Mg3YCu4 (P4/mmm)

Mg3YCu4 was modelled from Mg3YPd4 (P4/mmm) by replacing Pd by Cu.

Method
The geometry is from r2SCAN (our DFT code, 500 eV cutoff) under symmetry constraints. Single-point runs followed with the hybrid HSE06 (our DFT code). Values from PBEsol (our DFT code) and the machine-learned potential PET-OMAD-S follow a separate relaxation.

Computing times, on virtual CPUs of a shared AMD EPYC server
Method | k-points | One run
r2SCAN (our DFT code) | 8×8×6 | 48 s on 1 CPU
r2SCAN (VASP) | 8×8×6 | not given
PBEsol (our DFT code) | 8×8×6 | 42 s on 1 CPU
MS2 (VASP) | 8×8×6 | not given
OFR2 (VASP) | 8×8×6 | not given
HSE06 (our DFT code) | 7×7×5 | 37 s on 6 CPUs
PET-OMAD-S | n/a | under 1 s on 1 CPU
One run is the wall time to compute the 8-atom cell from scratch, at fixed geometry with those k-points, plus any analysis of its bands, orbitals and charges, which differs between methods.

HSE06 tends to make a metal's bands too wide and its moments too large, so a GGA is often nearer to measurement. The density of states is a broadened average over interpolated bands, and can be 20% or more from the value at the Fermi level itself.

Structure
The crystal is tetragonal (P4/mmm). Its primitive cell in JSON:
{"lattice_angstrom": [[4.5681, 0.0, 0.0], [0.0, 4.5681, 0.0], [0.0, 0.0, 6.4683]], "species": ["Mg", "Mg", "Mg", "Y", "Cu", "Cu", "Cu", "Cu"], "fractional": [[0.0, 0.0, 0.5], [0.5, 0.5, 0.0], [0.5, 0.5, 0.5], [0.0, 0.0, 0.0], [0.0, 0.5, 0.2745], [0.0, 0.5, 0.7255], [0.5, 0.0, 0.2745], [0.5, 0.0, 0.7255]]}

Stability
At 0 K, PBEsol finds a vibration that is very soft or unstable.

Properties
Formation energy (eV/atom): r2SCAN gives −0.074, PBEsol gives −0.074, PET-OMAD-S gives −0.085
Volume per atom (Å³): r2SCAN gives 16.87, PBEsol gives 16.57, PET-OMAD-S gives 16.56
Bulk modulus (GPa): PBEsol gives 75, PET-OMAD-S gives 71
Density of states at E_F (states/eV per atom): r2SCAN gives 0.46, HSE06 gives 0.39, PBEsol gives 0.50
Shear modulus (GPa): PBEsol gives 31, PET-OMAD-S gives 30
Debye temperature from elasticity (K): PBEsol gives 321, PET-OMAD-S gives 314

It has no band gap in r2SCAN. It has none in HSE06 either.